Relaxed structures: Ta3SnS6

Biaxial strain was applied to Ta3SnS6 in the (11-20) plane. Positive strain is tensile. Indices refer to the conventional cell of the ordered crystal (P63/mcm). The atoms and the rest of the lattice relaxed, so that the only stress is the imposed one.

Ta3SnS6 (P63/mcm), -2% biaxial strain in the (11-20) plane, relaxed in PBEsol (VASP):
{"group": "Cmcm", "cell": {"a": 9.724, "b": 5.776, "c": 14.204}, "sites": [["S", "8f", 0, 0.3326, 0.6404], ["S", "16h", 0.1686, 0.1732, 0.1403], ["Sn", "4a", 0, 0, 0], ["Ta", "4c", 0, 0.0025, 0.25], ["Ta", "8g", 0.1667, 0.4974, 0.75]]}

Ta3SnS6 (P63/mcm), -1% biaxial strain in the (11-20) plane, relaxed in PBEsol (VASP):
{"group": "Cmcm", "cell": {"a": 9.823, "b": 5.753, "c": 14.349}, "sites": [["S", "8f", 0, 0.3343, 0.6415], ["S", "16h", 0.1683, 0.1704, 0.1415], ["Sn", "4a", 0, 0, 0], ["Ta", "4c", 0, 0.0011, 0.25], ["Ta", "8g", 0.1667, 0.4988, 0.75]]}

Ta3SnS6 (P63/mcm), +1% biaxial strain in the (11-20) plane, relaxed in PBEsol (VASP):
{"group": "Cmcm", "cell": {"a": 10.022, "b": 5.706, "c": 14.639}, "sites": [["S", "8f", 0, 0.3371, 0.1438], ["S", "16h", 0.1676, 0.1658, 0.6438], ["Sn", "4a", 0, 0, 0], ["Ta", "4c", 0, 0.0008, 0.25], ["Ta", "8g", 0.1667, 0.4991, 0.75]]}

Ta3SnS6 (P63/mcm), +2% biaxial strain in the (11-20) plane, relaxed in PBEsol (VASP):
{"group": "Cmcm", "cell": {"a": 10.121, "b": 5.684, "c": 14.784}, "sites": [["S", "8f", 0, 0.3383, 0.1449], ["S", "16h", 0.1672, 0.1639, 0.6449], ["Sn", "4a", 0, 0, 0], ["Ta", "4c", 0, 0.0014, 0.25], ["Ta", "8g", 0.1668, 0.4984, 0.75]]}

Ta3SnS6 (P63/mcm), +2% biaxial strain in the (11-20) plane, other dimensions held, relaxed in PBEsol (VASP):
{"group": "Cmcm", "cell": {"a": 10.121, "b": 5.729, "c": 14.784}, "sites": [["S", "8f", 0, 0.337, 0.1452], ["S", "16h", 0.1671, 0.1649, 0.6452], ["Sn", "4a", 0, 0, 0], ["Ta", "4c", 0, 0.001, 0.25], ["Ta", "8g", 0.1667, 0.4989, 0.75]]}
